Relaxed structures: AlTaO4

Films of AlTaO4 with (001) faces were cut to different thicknesses. Each has the bulk's composition, and bare surfaces. The in-plane lattice was held at the bulk's, and all atoms relaxed.

The (001) surface of AlTaO4 (C2/m), 6.2 Å film, relaxed in PBEsol (VASP):
12
Lattice="3.7854 0 0 -1.8927 6.083 0 0 0 17.4946" pbc="T T F"
O 0 0.937 6.445
O 1.893 3.176 6.602
O 0 4.738 6.646
Al 0 2.726 6.865
Ta 1.893 5.239 7.03
O 0 2.685 8.669
O 1.893 5.366 8.826
Ta 0 2.812 10.465
Al 1.893 5.325 10.63
O 1.893 3.313 10.849
O 0 4.875 10.892
O 0 1.031 11.05

The (001) surface of AlTaO4 (C2/m), 18.5 Å film, relaxed in PBEsol (VASP):
36
Lattice="3.7854 0 0 -1.8927 6.083 0 0 0 29.7984" pbc="T T F"
O 0 0.936 6.435
O 1.893 3.204 6.554
O 0 4.756 6.689
Al 0 2.737 6.82
Ta 1.893 5.255 7.062
O 0 2.663 8.612
O 1.893 5.391 8.866
Ta 0 2.807 10.415
O 1.893 3.305 10.589
Al 1.893 5.26 10.694
O 0 4.892 10.939
O 0 1.002 10.991
O 0 2.937 12.655
O 1.893 5.144 12.694
Al 0 4.771 12.924
O 1.893 0.646 13.065
Ta 0 1.134 13.249
O 0 4.626 14.741
O 0 1.278 15.058
Ta 0 4.77 16.549
O 1.893 5.258 16.733
Al 0 1.133 16.875
O 1.893 0.76 17.104
O 0 2.967 17.143
O 0 4.902 18.808
O 0 1.012 18.859
Al 1.893 0.644 19.104
O 1.893 2.598 19.209
Ta 0 3.097 19.383
O 1.893 0.513 20.933
O 0 3.241 21.186
Ta 1.893 0.649 22.736
Al 0 3.167 22.978
O 0 1.148 23.109
O 1.893 2.7 23.244
O 0 4.968 23.363
